Relaxed structures: BaZnGe3

In BaZnGe3, one Zn atom in 5 was replaced by Al or Au. All runs used one cell of 25 atoms, in which the atoms and the lattice relaxed.

BaZnGe3 (I4mm), relaxed in PBEsol (GPAW):
{"group": "I4mm", "cell": {"a": 4.702, "c": 9.944}, "sites": [["Ba", "2a", 0, 0, 0.9994], ["Ge", "2a", 0, 0, 0.3759], ["Ge", "4b", 0, 0.5, 0.2491], ["Zn", "2a", 0, 0, 0.6329]]}

Al substituting for Zn in BaZnGe3 (I4mm), 1 in 5, relaxed in r2SCAN (VASP):
{"group": "I4", "cell": {"a": 10.654, "c": 9.986}, "sites": [["Al", "2a", 0, 0, 0.3626], ["Ba", "2a", 0, 0, 0.9986], ["Ba", "8c", 0.1004, 0.6975, 0.5016], ["Ge", "2a", 0, 0, 0.626], ["Ge", "4b", 0, 0.5, 0.2521], ["Ge", "8c", 0.0998, 0.7002, 0.1259], ["Ge", "8c", 0.0998, 0.201, 0.7495], ["Ge", "8c", 0.1012, 0.2015, 0.251], ["Zn", "8c", 0.1, 0.7018, 0.8662]]}

Al substituting for Zn in BaZnGe3 (I4mm), 1 in 5, relaxed in PBEsol (GPAW):
{"group": "I4", "cell": {"a": 10.572, "c": 9.905}, "sites": [["Al", "2a", 0, 0, 0.3622], ["Ba", "2a", 0, 0, 0.9994], ["Ba", "8c", 0.0999, 0.6985, 0.5011], ["Ge", "2a", 0, 0, 0.6263], ["Ge", "4b", 0, 0.5, 0.2522], ["Ge", "8c", 0.0998, 0.6999, 0.1251], ["Ge", "8c", 0.1001, 0.2007, 0.7503], ["Ge", "8c", 0.1019, 0.2031, 0.2504], ["Zn", "8c", 0.0992, 0.7013, 0.8671]]}

Au substituting for Zn in BaZnGe3 (I4mm), 1 in 5, relaxed in r2SCAN (VASP):
{"group": "I4", "cell": {"a": 10.579, "c": 10.099}, "sites": [["Au", "2a", 0, 0, 0.3625], ["Ba", "2a", 0, 0, 0.0036], ["Ba", "8c", 0.1003, 0.7013, 0.5008], ["Ge", "2a", 0, 0, 0.6242], ["Ge", "4b", 0, 0.5, 0.2507], ["Ge", "8c", 0.0982, 0.1999, 0.7526], ["Ge", "8c", 0.1002, 0.2013, 0.2486], ["Ge", "8c", 0.1014, 0.6971, 0.1241], ["Zn", "8c", 0.1016, 0.6988, 0.868]]}

Au substituting for Zn in BaZnGe3 (I4mm), 1 in 5, relaxed in PBEsol (GPAW):
{"group": "I4", "cell": {"a": 10.497, "c": 10.007}, "sites": [["Au", "2a", 0, 0, 0.3644], ["Ba", "2a", 0, 0, 0.0036], ["Ba", "8c", 0.1001, 0.7009, 0.5007], ["Ge", "2a", 0, 0, 0.6243], ["Ge", "4b", 0, 0.5, 0.2508], ["Ge", "8c", 0.0988, 0.1997, 0.7526], ["Ge", "8c", 0.1003, 0.2018, 0.2488], ["Ge", "8c", 0.1013, 0.6977, 0.1233], ["Zn", "8c", 0.1008, 0.6993, 0.868]]}
